Relaxed structures from a DFT study of In on Hf's site in HfSiO4 (I41/amd)

They can include metastable forms and reference structures, such as a clean host or a free molecule. Learned potentials proposed many of the starting structures, and made any amorphous part.

A periodic cell (Hf15InO64Si16, charge -3), relaxed in HSE06:
96
Lattice="6.5812 -6.5812 5.9708 6.5812 6.5812 5.9708 -6.5812 -6.5812 5.9708" pbc="T T T"
O -1.231 -1.673 2.613
O 1.213 -1.666 2.609
Si -0.005 -2.53 3.331
Hf 3.272 1.651 3.758
O 3.263 -2.856 4.165
O 3.283 -0.43 4.158
O -0.006 -2.881 4.924
O -0.009 -0.381 4.958
Si 3.286 -1.639 5.241
Hf -0.008 -4.98 5.286
O 4.468 1.638 5.63
O -4.508 -4.923 5.669
O -2.089 -4.939 5.696
O 2.072 -4.942 5.699
O 4.49 -4.924 5.669
O 2.069 1.67 5.671
O 2.086 -1.656 6.318
O 4.473 -1.622 6.339
Hf -0.008 -1.553 6.62
Hf 6.571 5.008 6.627
Si 3.287 1.65 6.734
Si -3.31 -4.926 6.751
Si 3.293 -4.926 6.753
In 6.573 -1.484 6.797
O 6.553 2.941 6.91
O 6.571 -6.113 7.136
O 6.572 -3.702 7.144
O -0.01 -6.142 7.178
O -0.009 -3.707 7.161
O 6.58 0.661 7.178
O -3.316 -6.145 7.814
O 3.299 -6.145 7.817
O -3.308 -3.719 7.825
O 3.292 -3.718 7.824
O 3.253 0.444 7.809
O 3.326 2.865 7.806
Hf -3.329 -8.218 8.221
Hf 3.312 -8.217 8.221
Si -0.009 -4.904 8.235
Si 6.572 -4.907 8.227
Hf 3.293 -1.632 8.213
Si 6.573 1.967 8.32
O -1.231 -8.2 8.642
O 1.213 -8.199 8.642
O -1.243 -1.58 8.614
O 1.227 -1.578 8.614
O 5.32 -1.617 8.737
O 7.828 -1.62 8.741
O -1.239 -4.915 9.287
O 1.222 -4.915 9.287
O 5.352 -4.926 9.296
O 7.793 -4.926 9.295
O 5.317 1.483 9.358
O 7.827 1.475 9.363
Si -0.008 -1.577 9.649
Si -0.009 -8.194 9.722
Hf 3.291 -4.929 9.727
Hf 3.307 1.635 9.734
Hf 9.836 1.633 9.736
Si 6.573 -1.648 9.753
O 3.298 -9.435 10.134
O 3.28 -7.01 10.132
O 3.274 -2.857 10.138
O 9.876 -2.859 10.141
O 3.262 -0.422 10.144
O 9.885 -0.424 10.142
O -0.009 -9.448 10.72
O -0.006 -2.802 10.691
O -0.007 -6.956 10.755
O 6.571 -2.863 10.824
O -0.009 -0.371 10.752
O 6.57 -0.459 10.869
Hf -0.009 -11.43 11.23
Si 3.277 -8.22 11.213
Hf 6.572 -5.049 11.23
Hf -0.011 -4.908 11.224
Si 3.289 -1.64 11.2
Si 9.856 -1.64 11.2
O 2.092 -4.931 11.602
O 4.492 -4.911 11.642
O 2.092 -8.206 12.312
O 4.479 -8.24 12.288
O 2.07 -1.613 12.254
O 4.483 -1.647 12.293
O 8.66 -1.645 12.291
O 11.073 -1.606 12.255
Si 3.275 -4.931 12.705
Hf 6.573 -1.66 12.712
O 6.572 -6.106 13.205
O 6.572 -3.683 13.168
O 3.309 -6.138 13.778
O 3.235 -3.718 13.78
Hf 3.271 -8.214 14.186
Si 6.572 -4.883 14.243
O 5.343 -4.892 15.293
O 7.801 -4.892 15.293

A periodic cell (Hf15InO64Si16, net moment 1 μB), relaxed in HSE06:
96
Lattice="6.5812 -6.5812 5.9708 6.5812 6.5812 5.9708 -6.5812 -6.5812 5.9708" pbc="T T T"
O -1.215 -1.648 2.666
O 1.206 -1.65 2.667
Si -0.006 -1.656 3.744
Hf 3.27 1.639 3.744
O 3.297 -2.857 4.148
O 3.292 -0.438 4.148
O -0.007 -2.876 4.808
O -0.006 -0.443 4.818
Hf 0.005 -4.949 5.216
Si 3.29 -1.648 5.236
O -4.494 -4.932 5.646
O -2.068 -4.946 5.639
O 2.078 -4.927 5.642
O 4.505 -4.937 5.64
O 2.081 1.64 5.644
O 4.505 1.659 5.636
O 2.056 -1.657 6.291
O 4.475 -1.628 6.333
Si -3.279 -4.94 6.719
Si 3.295 -4.933 6.718
Hf -0.006 -1.651 6.724
Si 3.297 1.647 6.719
Hf 6.576 4.949 6.731
In 6.565 -1.694 6.825
O 6.592 0.452 7.046
O 0.032 -6.164 7.144
O 6.586 -3.781 7.112
O -0.022 -3.735 7.145
O 6.587 2.868 7.15
O 6.586 -6.177 7.151
O -3.287 -6.153 7.797
O 3.288 -6.15 7.791
O -3.26 -3.737 7.809
O 3.301 -3.726 7.799
O 3.28 0.439 7.799
O 3.302 2.86 7.794
Hf -3.317 -8.233 8.206
Hf 3.3 -8.228 8.204
Si 0.042 -4.951 8.208
Si 6.584 -4.955 8.215
Hf 3.298 -1.643 8.208
Si 6.586 1.611 8.188
O -1.231 -8.258 8.577
O 1.217 -8.259 8.588
O -1.217 -1.637 8.627
O 1.209 -1.642 8.627
O 7.833 -1.659 8.722
O 5.331 -1.649 8.722
O -1.177 -5.014 9.307
O 1.236 -4.882 9.291
O 5.377 -4.947 9.296
O 7.795 -4.948 9.295
O 5.376 1.608 9.271
O 7.795 1.611 9.274
Si -0.013 -8.286 9.616
Hf 3.303 -4.931 9.702
Si 6.582 -1.657 9.733
Si -0.003 -1.615 9.697
Hf 3.294 1.643 9.701
Hf 9.877 1.641 9.708
O 3.285 -9.438 10.122
O 3.271 -7.017 10.113
O 3.267 -2.863 10.128
O 9.911 -2.871 10.125
O 3.258 -0.426 10.126
O 9.898 -0.431 10.126
O -0.128 -6.884 10.506
O 0.008 -9.386 10.761
O 6.58 -2.875 10.806
O -0.014 -2.83 10.78
O 0.003 -0.413 10.783
O 6.584 -0.441 10.809
Hf 0.005 -11.505 11.211
Si 3.275 -8.224 11.203
Hf 6.582 -4.948 11.208
Hf 0.017 -4.848 11.229
Si 9.886 -1.65 11.191
Si 3.278 -1.644 11.193
O 2.084 -4.936 11.613
O 4.506 -4.942 11.616
O 2.08 -8.194 12.292
O 4.503 -8.231 12.265
O 8.669 -1.655 12.259
O 2.069 -1.648 12.279
O 4.494 -1.643 12.262
O 11.091 -1.644 12.279
Si 3.295 -4.939 12.693
Hf 6.586 -1.659 12.655
O 6.582 -6.152 13.114
O 6.582 -3.732 13.108
O 3.308 -6.142 13.776
O 3.284 -3.723 13.764
Hf 3.275 -8.222 14.181
Si 6.586 -4.939 14.189
O 5.375 -4.917 15.267
O 7.796 -4.921 15.267

A periodic cell (Hf15InO64Si16, charge +1), relaxed in DD-RSH-CAM:
96
Lattice="6.5812 -6.5812 5.9708 6.5812 6.5812 5.9708 -6.5812 -6.5812 5.9708" pbc="T T T"
O -1.186 -1.684 2.648
O 1.219 -1.654 2.697
Si -0.01 -1.664 3.745
Hf 3.29 1.628 3.749
O 3.292 -2.835 4.148
O 3.272 -0.439 4.156
O -0.06 -2.853 4.84
O -0.068 -0.471 4.834
Hf -0.007 -4.95 5.226
Si 3.25 -1.641 5.232
O 2.076 -4.881 5.63
O 4.489 -4.918 5.631
O 4.509 1.623 5.64
O -4.494 -4.91 5.652
O -2.089 -4.911 5.65
O 2.096 1.636 5.653
O 2.026 -1.655 6.289
O 4.415 -1.601 6.332
Si -3.292 -4.907 6.731
Si 3.285 -4.904 6.702
Hf 0.016 -1.661 6.714
Si 3.306 1.634 6.723
Hf 6.619 4.936 6.745
In 6.404 -1.738 6.889
O 0.041 -6.15 7.139
O 6.602 -3.801 7.127
O 6.546 0.453 7.061
O 6.598 2.846 7.137
O 6.586 -6.182 7.161
O -0.048 -3.732 7.161
O 3.281 -6.121 7.747
O -3.272 -6.12 7.805
O -3.319 -3.705 7.822
O 3.299 -3.706 7.795
O 3.275 0.439 7.811
O 3.333 2.844 7.785
Hf 3.338 -8.221 8.137
Hf -3.276 -8.213 8.231
Si 0.013 -4.952 8.22
Si 6.596 -4.97 8.226
Hf 3.279 -1.625 8.247
Si 6.569 1.61 8.194
O 1.256 -8.388 8.538
O 1.209 -1.655 8.622
O 7.836 -1.661 8.645
O -1.181 -1.649 8.62
O -1.154 -8.138 8.691
O 5.336 -1.658 8.765
O -1.163 -5.028 9.337
O 7.791 -4.975 9.312
O 1.224 -4.899 9.286
O 5.391 -4.929 9.298
O 5.37 1.619 9.284
O 7.77 1.627 9.278
Si 0.102 -8.416 9.633
Hf 3.312 -4.884 9.679
Si 6.621 -1.657 9.731
Si 0.023 -1.642 9.707
Hf 3.278 1.648 9.707
Hf 9.866 1.669 9.703
O 3.374 -6.971 9.986
O 3.216 -9.4 10.091
O 3.281 -2.831 10.148
O 9.937 -2.852 10.154
O 3.274 -0.423 10.151
O 9.913 -0.434 10.15
O -0.078 -9.521 10.733
O 0.649 -7.157 10.699
O 6.636 -2.861 10.806
O 0.015 -2.848 10.784
O 0.021 -0.456 10.787
O 6.63 -0.449 10.799
Si 3.17 -8.127 11.04
Hf -0.008 -11.551 11.21
Hf 0.035 -4.854 11.225
Hf 6.58 -4.947 11.212
Si 3.308 -1.628 11.224
Si 9.916 -1.641 11.217
O 1.571 -7.771 11.604
O 4.499 -4.953 11.625
O 2.102 -4.918 11.614
O 4.078 -8.202 12.332
O 2.11 -1.639 12.309
O 4.52 -1.634 12.296
O 8.702 -1.642 12.256
O 11.12 -1.642 12.277
Si 3.297 -4.938 12.703
Hf 6.61 -1.658 12.671
O 6.574 -6.173 13.105
O 6.549 -3.754 13.115
O 3.238 -6.145 13.784
O 3.313 -3.726 13.776
Si 6.57 -4.968 14.183
Hf 3.343 -8.211 14.327
O 5.361 -4.991 15.247
O 7.779 -4.949 15.252

A periodic cell (Hf15InO64Si16, charge -1), relaxed in DD-RSH-CAM:
96
Lattice="6.5812 -6.5812 5.9708 6.5812 6.5812 5.9708 -6.5812 -6.5812 5.9708" pbc="T T T"
O -1.209 -1.648 2.662
O 1.208 -1.646 2.663
Si 0 -1.646 3.732
Hf 3.293 1.647 3.731
O 3.293 -2.851 4.146
O 3.294 -0.442 4.147
O 0.001 -2.854 4.801
O -0.001 -0.438 4.801
Hf -0.001 -4.94 5.225
Si 3.287 -1.646 5.229
O -4.49 -4.942 5.638
O -2.084 -4.935 5.645
O 2.083 -4.936 5.645
O 4.49 -4.941 5.638
O 2.083 1.642 5.645
O 4.49 1.649 5.638
O 2.064 -1.646 6.284
O 4.457 -1.648 6.328
Si -3.291 -4.937 6.717
Si 3.291 -4.937 6.717
Hf -0.001 -1.647 6.72
In 6.581 -1.646 6.717
Si 3.291 1.644 6.717
Hf 6.582 4.935 6.715
O 0 -6.137 7.14
O 6.582 -3.77 7.106
O 0.001 -3.731 7.13
O 6.581 0.478 7.107
O 6.58 -6.164 7.151
O 6.582 2.871 7.151
O -3.292 -6.144 7.789
O 3.293 -6.144 7.789
O -3.287 -3.737 7.797
O 3.285 -3.738 7.797
O 3.287 0.445 7.796
O 3.291 2.851 7.789
Hf -3.288 -8.228 8.208
Hf 3.288 -8.228 8.211
Si 0 -4.931 8.211
Si 6.581 -4.94 8.206
Hf 3.314 -1.646 8.207
Si 6.581 1.647 8.206
O -1.207 -8.228 8.602
O 1.206 -8.226 8.601
O -1.206 -1.646 8.627
O 1.206 -1.646 8.626
O 5.336 -1.647 8.712
O 7.827 -1.647 8.712
O -1.211 -4.919 9.276
O 1.211 -4.92 9.276
O 5.376 -4.933 9.287
O 7.786 -4.934 9.288
O 5.376 1.643 9.288
O 7.786 1.642 9.288
Si 0 -8.228 9.687
Hf 3.288 -4.934 9.703
Si 0 -1.646 9.703
Si 6.581 -1.646 9.718
Hf 3.288 1.642 9.703
Hf 9.874 1.642 9.702
O 3.286 -9.433 10.118
O 3.289 -7.023 10.117
O 3.272 -2.858 10.129
O 9.89 -2.857 10.13
O 3.273 -0.435 10.129
O 9.89 -0.435 10.13
O 0.001 -9.474 10.692
O -0.001 -6.984 10.694
O 0 -2.853 10.778
O 6.582 -2.853 10.803
O -0.001 -0.441 10.779
O 6.581 -0.439 10.803
Hf 0.001 -11.495 11.199
Si 3.294 -8.228 11.199
Hf 0 -4.961 11.2
Hf 6.58 -4.934 11.195
Si 3.284 -1.646 11.193
Si 9.878 -1.646 11.194
O 2.091 -4.934 11.609
O 4.497 -4.938 11.616
O 2.124 -8.226 12.298
O 4.517 -8.228 12.254
O 2.085 -1.646 12.275
O 4.491 -1.647 12.264
O 8.671 -1.646 12.265
O 11.078 -1.647 12.276
Si 3.29 -4.937 12.688
Hf 6.58 -1.646 12.688
O 6.581 -6.142 13.1
O 6.582 -3.736 13.112
O 3.295 -6.137 13.768
O 3.289 -3.73 13.76
Hf 3.268 -8.228 14.176
Si 6.581 -4.944 14.182
O 5.37 -4.955 15.247
O 7.793 -4.956 15.246

A periodic cell (Hf15InO64Si16, charge -2, net moment 1 μB), relaxed in DD-RSH-CAM:
96
Lattice="6.5812 -6.5812 5.9708 6.5812 6.5812 5.9708 -6.5812 -6.5812 5.9708" pbc="T T T"
O -1.216 -1.646 2.674
O 1.216 -1.646 2.675
Si 0 -1.646 3.732
Hf 3.295 1.649 3.731
O 3.277 -2.851 4.136
O 3.277 -0.442 4.136
O 0 -2.862 4.789
O 0 -0.431 4.789
Hf -0.001 -4.934 5.233
Si 3.227 -1.646 5.219
O -4.487 -4.94 5.633
O 4.487 -4.94 5.632
O 4.487 1.647 5.632
O -2.084 -4.931 5.651
O 2.084 -4.931 5.65
O 2.084 1.638 5.65
O 1.989 -1.647 6.247
O 4.343 -1.646 6.348
Si -3.295 -4.933 6.717
Si 3.295 -4.933 6.717
Hf -0.001 -1.647 6.725
In 6.581 -1.646 6.717
Si 3.295 1.64 6.717
Hf 6.582 4.935 6.709
O 0 -6.134 7.15
O 6.581 -3.884 7.086
O 0 -3.733 7.124
O 6.581 0.592 7.086
O 6.581 -6.238 7.188
O 6.581 2.946 7.189
O -3.297 -6.144 7.783
O 3.297 -6.143 7.784
O -3.288 -3.74 7.802
O 3.288 -3.741 7.802
O 3.287 0.448 7.802
O 3.297 2.85 7.783
Hf -3.294 -8.228 8.2
Hf 3.294 -8.228 8.203
Si 6.581 -5 8.216
Si 0 -4.925 8.214
Hf 3.323 -1.646 8.208
Si 6.581 1.708 8.216
O -1.214 -8.228 8.573
O 1.214 -8.228 8.572
O -1.208 -1.647 8.63
O 1.208 -1.647 8.63
O 5.28 -1.646 8.834
O 7.883 -1.647 8.834
O 5.376 -4.951 9.298
O 7.786 -4.951 9.299
O -1.221 -4.893 9.262
O 1.221 -4.892 9.262
O 5.376 1.658 9.299
O 7.786 1.658 9.299
Si 0 -8.228 9.654
Hf 3.286 -4.932 9.704
Si 0 -1.647 9.703
Hf 3.286 1.64 9.704
Hf 9.876 1.64 9.701
Si 6.581 -1.646 9.751
O 3.305 -9.433 10.106
O 3.304 -7.023 10.107
O 3.247 -2.868 10.143
O 9.916 -2.867 10.143
O 3.246 -0.425 10.143
O 9.916 -0.425 10.143
O -0.001 -9.529 10.571
O 0 -6.926 10.57
O -0.001 -2.854 10.776
O 6.581 -2.86 10.832
O 0 -0.439 10.775
O 6.581 -0.433 10.833
Hf 0 -11.486 11.198
Si 3.354 -8.228 11.189
Hf 0 -4.97 11.198
Hf 6.58 -4.94 11.203
Si 3.278 -1.646 11.19
Si 9.884 -1.646 11.191
O 2.094 -4.934 11.603
O 4.497 -4.944 11.622
O 4.592 -8.227 12.217
O 2.238 -8.228 12.318
O 2.086 -1.646 12.28
O 4.488 -1.647 12.255
O 8.674 -1.646 12.256
O 11.076 -1.646 12.281
Si 3.286 -4.941 12.688
Hf 6.58 -1.646 12.688
O 6.582 -6.141 13.095
O 6.581 -3.74 13.12
O 3.293 -6.134 13.773
O 3.284 -3.73 13.754
Hf 3.258 -8.228 14.177
Si 6.581 -4.949 14.185
O 5.36 -4.981 15.233
O 7.802 -4.981 15.232

A periodic cell (Hf15InO64Si16, charge -3), relaxed in DD-RSH-CAM:
96
Lattice="6.5812 -6.5812 5.9708 6.5812 6.5812 5.9708 -6.5812 -6.5812 5.9708" pbc="T T T"
O -1.227 -1.69 2.6
O 1.209 -1.684 2.596
Si -0.005 -2.528 3.326
Hf 3.272 1.651 3.759
O 3.263 -2.848 4.166
O 3.281 -0.438 4.158
O -0.006 -2.873 4.913
O -0.009 -0.363 4.987
Si 3.284 -1.638 5.241
Hf -0.008 -4.978 5.286
O 4.46 1.639 5.633
O -4.5 -4.923 5.672
O -2.097 -4.94 5.7
O 2.079 -4.943 5.702
O 4.482 -4.924 5.672
O 2.077 1.67 5.673
O 2.092 -1.653 6.315
O 4.464 -1.621 6.335
Hf -0.008 -1.549 6.618
Hf 6.571 5 6.619
Si 3.286 1.651 6.735
Si -3.309 -4.927 6.752
Si 3.292 -4.928 6.754
In 6.573 -1.49 6.795
O 6.554 2.934 6.909
O 6.571 -6.114 7.137
O 6.572 -3.719 7.149
O -0.009 -6.135 7.178
O -0.009 -3.72 7.161
O 6.58 0.664 7.182
O -3.316 -6.139 7.813
O 3.3 -6.139 7.816
O -3.308 -3.727 7.824
O 3.292 -3.726 7.823
O 3.255 0.452 7.807
O 3.322 2.858 7.804
Hf -3.329 -8.219 8.219
Hf 3.312 -8.219 8.219
Si -0.009 -4.906 8.236
Si 6.572 -4.917 8.228
Hf 3.295 -1.631 8.21
Si 6.573 1.964 8.319
O -1.223 -8.199 8.643
O 1.205 -8.199 8.642
O -1.237 -1.581 8.616
O 1.221 -1.579 8.616
O 5.33 -1.615 8.734
O 7.818 -1.619 8.737
O -1.231 -4.917 9.287
O 1.215 -4.917 9.287
O 5.359 -4.929 9.296
O 7.786 -4.93 9.295
O 5.321 1.496 9.36
O 7.822 1.488 9.365
Si -0.008 -1.579 9.647
Si -0.009 -8.195 9.721
Hf 3.291 -4.929 9.729
Hf 3.309 1.634 9.735
Hf 9.835 1.633 9.737
Si 6.573 -1.641 9.752
O 3.298 -9.428 10.136
O 3.282 -7.018 10.132
O 9.872 -2.851 10.141
O 3.278 -2.849 10.138
O 3.268 -0.429 10.143
O 9.879 -0.43 10.141
O -0.009 -9.442 10.719
O -0.006 -2.794 10.688
O -0.009 -0.381 10.749
O -0.008 -6.968 10.756
O 6.571 -2.847 10.822
O 6.57 -0.461 10.868
Hf -0.009 -11.428 11.234
Si 3.28 -8.219 11.212
Hf 6.572 -5.038 11.239
Hf -0.01 -4.912 11.23
Si 3.29 -1.64 11.197
Si 9.855 -1.64 11.197
O 2.101 -4.932 11.605
O 4.485 -4.911 11.644
O 2.078 -1.614 12.247
O 11.065 -1.608 12.249
O 2.1 -8.204 12.307
O 4.473 -8.237 12.286
O 4.476 -1.646 12.29
O 8.667 -1.645 12.287
Si 3.276 -4.93 12.706
Hf 6.573 -1.66 12.712
O 6.572 -6.092 13.215
O 6.572 -3.685 13.177
O 3.307 -6.131 13.776
O 3.239 -3.725 13.778
Hf 3.27 -8.214 14.182
Si 6.572 -4.879 14.249
O 5.351 -4.89 15.297
O 7.793 -4.889 15.297

A periodic cell (Hf15InO64Si16, net moment 1 μB), relaxed in DD-RSH-CAM:
96
Lattice="6.5812 -6.5812 5.9708 6.5812 6.5812 5.9708 -6.5812 -6.5812 5.9708" pbc="T T T"
O -1.206 -1.648 2.666
O 1.199 -1.65 2.668
Si -0.004 -1.656 3.744
Hf 3.281 1.643 3.74
O 3.296 -2.849 4.147
O 3.299 -0.445 4.147
O -0.005 -2.868 4.806
O -0.004 -0.452 4.817
Hf 0.003 -4.946 5.221
Si 3.291 -1.647 5.233
O -4.488 -4.935 5.647
O -2.078 -4.944 5.641
O 2.086 -4.929 5.643
O 4.498 -4.939 5.642
O 2.091 1.64 5.647
O 4.498 1.666 5.641
O 2.068 -1.653 6.291
O 4.464 -1.63 6.331
Si -3.282 -4.938 6.719
Si 3.294 -4.934 6.717
Hf -0.005 -1.653 6.723
Si 3.297 1.648 6.721
Hf 6.578 4.952 6.732
In 6.564 -1.705 6.846
O 6.59 0.467 7.041
O 0.024 -6.154 7.15
O 6.585 -3.802 7.121
O -0.019 -3.738 7.143
O 6.586 2.861 7.146
O 6.586 -6.173 7.154
O -3.285 -6.145 7.794
O 3.288 -6.143 7.79
O -3.268 -3.74 7.802
O 3.298 -3.734 7.796
O 3.281 0.448 7.797
O 3.301 2.853 7.794
Hf -3.315 -8.231 8.202
Hf 3.304 -8.229 8.201
Si 6.585 -4.965 8.224
Si 0.025 -4.943 8.212
Hf 3.296 -1.643 8.21
Si 6.585 1.613 8.187
O -1.217 -8.27 8.582
O 1.21 -8.276 8.589
O -1.207 -1.634 8.627
O 1.201 -1.638 8.627
O 5.337 -1.651 8.728
O 7.825 -1.658 8.726
O -1.176 -4.99 9.307
O 5.383 -4.953 9.299
O 7.789 -4.954 9.299
O 1.222 -4.885 9.289
O 5.383 1.612 9.269
O 7.786 1.614 9.271
Si -0.009 -8.331 9.609
Hf 3.3 -4.928 9.701
Si 6.582 -1.655 9.736
Si -0.002 -1.61 9.696
Hf 3.296 1.643 9.702
Hf 9.873 1.643 9.706
O 3.287 -9.43 10.121
O 3.269 -7.023 10.112
O 3.266 -2.854 10.13
O 9.907 -2.859 10.128
O 3.261 -0.434 10.127
O 9.896 -0.436 10.127
O -0.113 -6.907 10.498
O 0.016 -9.391 10.771
O 6.581 -2.864 10.808
O -0.01 -2.815 10.781
O 0.002 -0.417 10.78
O 6.583 -0.447 10.809
Hf 0.005 -11.511 11.214
Si 3.279 -8.224 11.2
Hf 6.582 -4.948 11.208
Hf 0.01 -4.827 11.221
Si 3.278 -1.643 11.193
Si 9.886 -1.647 11.192
O 2.087 -4.93 11.613
O 4.495 -4.941 11.617
O 2.093 -8.192 12.287
O 4.496 -8.229 12.264
O 8.677 -1.651 12.258
O 2.075 -1.647 12.276
O 4.487 -1.642 12.26
O 11.087 -1.643 12.276
Si 3.292 -4.936 12.691
Hf 6.585 -1.656 12.65
O 6.582 -6.146 13.113
O 6.583 -3.741 13.11
O 3.305 -6.133 13.772
O 3.283 -3.729 13.763
Hf 3.278 -8.222 14.182
Si 6.585 -4.942 14.187
O 5.382 -4.916 15.263
O 7.787 -4.922 15.264
